Relaxed structures: MgAl2H8

In a sheet of MgAl2H8, every Al atom was replaced by B or Y. Each began in the structure of MgAl2H8, and the atoms and the in-plane lattice relaxed within its symmetry.

A sheet of MgAl2H8, relaxed in PBEsol (our DFT code):
11
Lattice="-5.2232 0 0 2.6116 -4.5234 0 0 0 19.7118" pbc="T T F"
H 0 -3.016 6.46
Al 0 -3.016 8.048
H -1.296 -3.764 8.716
H 1.296 -3.764 8.716
H 0 -1.52 8.716
Mg 0 0 9.856
H -2.612 -3.004 10.996
H -3.907 -0.76 10.996
H -1.316 -0.76 10.996
Al -2.612 -1.508 11.664
H -2.612 -1.508 13.251

A sheet of MgAl2H8, relaxed in LDA (VASP):
11
Lattice="-5.1562 0 0 2.5781 -4.4654 0 0 0 19.7118" pbc="T T F"
H 0 -2.977 6.466
Al 0 -2.977 8.052
H -1.289 -3.721 8.718
H 1.289 -3.721 8.718
H 0 -1.489 8.718
Mg 0 0 9.856
H -2.578 -2.977 10.994
H -3.867 -0.744 10.994
H -1.289 -0.744 10.994
Al -2.578 -1.488 11.66
H -2.578 -1.488 13.246

A sheet of MgB2H8, unstable to distortion according to a learned potential, relaxed in PBEsol (our DFT code):
11
Lattice="-4.4543 0 0 2.2271 -3.8575 0 0 0 19.0209" pbc="T T F"
H 0 -2.572 6.68
B 0 -2.572 7.884
H -1.01 -3.155 8.272
H 1.01 -3.155 8.272
H 0 -1.406 8.272
Mg 0 0 9.51
H -2.227 -2.452 10.749
H -3.237 -0.703 10.749
H -1.217 -0.703 10.749
B -2.227 -1.286 11.137
H -2.227 -1.286 12.341

A sheet of MgB2H8, unstable to distortion according to a learned potential, relaxed in r2SCAN (our DFT code):
11
Lattice="-4.4947 0 0 2.2474 -3.8926 0 0 0 19.0209" pbc="T T F"
H 0 -2.595 6.725
B 0 -2.595 7.917
H -0.995 -3.17 8.328
H 0.995 -3.17 8.328
H 0 -1.446 8.328
Mg 0 0 9.51
H -2.247 -2.447 10.693
H -3.243 -0.723 10.693
H -1.252 -0.723 10.693
B -2.247 -1.298 11.103
H -2.247 -1.298 12.296

A sheet of MgB2H8, unstable to distortion according to a learned potential, relaxed in LDA (SIESTA):
11
Lattice="-4.3255 0 0 2.1627 -3.746 0 0 0 19.0209" pbc="T T F"
H 0 -2.497 6.605
B 0 -2.497 7.839
H -1.042 -3.099 8.18
H 1.042 -3.099 8.18
H 0 -1.294 8.18
Mg 0 0 9.51
H -2.163 -2.452 10.841
H -3.205 -0.647 10.841
H -1.12 -0.647 10.841
B -2.163 -1.249 11.182
H -2.163 -1.249 12.416

A sheet of MgY2H8, relaxed in PBEsol (our DFT code):
11
Lattice="-6.0088 0 0 3.0044 -5.2037 0 0 0 20.8507" pbc="T T F"
H 0 -3.469 6.637
Y 0 -3.469 8.592
H -1.65 -4.422 9.312
H 1.65 -4.422 9.312
H 0 -1.563 9.312
Mg 0 0 10.425
H -3.004 -3.64 11.539
H -4.655 -0.782 11.539
H -1.354 -0.782 11.539
Y -3.004 -1.735 12.259
H -3.004 -1.735 14.214

A sheet of MgY2H8, relaxed in LDA (VASP):
11
Lattice="-5.9551 0 0 2.9776 -5.1573 0 0 0 20.8507" pbc="T T F"
H 0 -3.438 6.673
Y 0 -3.438 8.623
H -1.646 -4.388 9.323
H 1.646 -4.388 9.323
H 0 -1.538 9.323
Mg 0 0 10.425
H -2.978 -3.619 11.528
H -4.623 -0.769 11.528
H -1.332 -0.769 11.528
Y -2.978 -1.719 12.228
H -2.978 -1.719 14.177

A sheet of MgY2H8, relaxed in r2SCAN (our DFT code):
11
Lattice="-6.0148 0 0 3.0074 -5.209 0 0 0 20.8507" pbc="T T F"
H 0 -3.473 6.608
Y 0 -3.473 8.566
H -1.648 -4.424 9.312
H 1.648 -4.424 9.312
H 0 -1.57 9.312
Mg 0 0 10.425
H -3.007 -3.639 11.538
H -4.655 -0.785 11.538
H -1.36 -0.785 11.538
Y -3.007 -1.736 12.285
H -3.007 -1.736 14.243
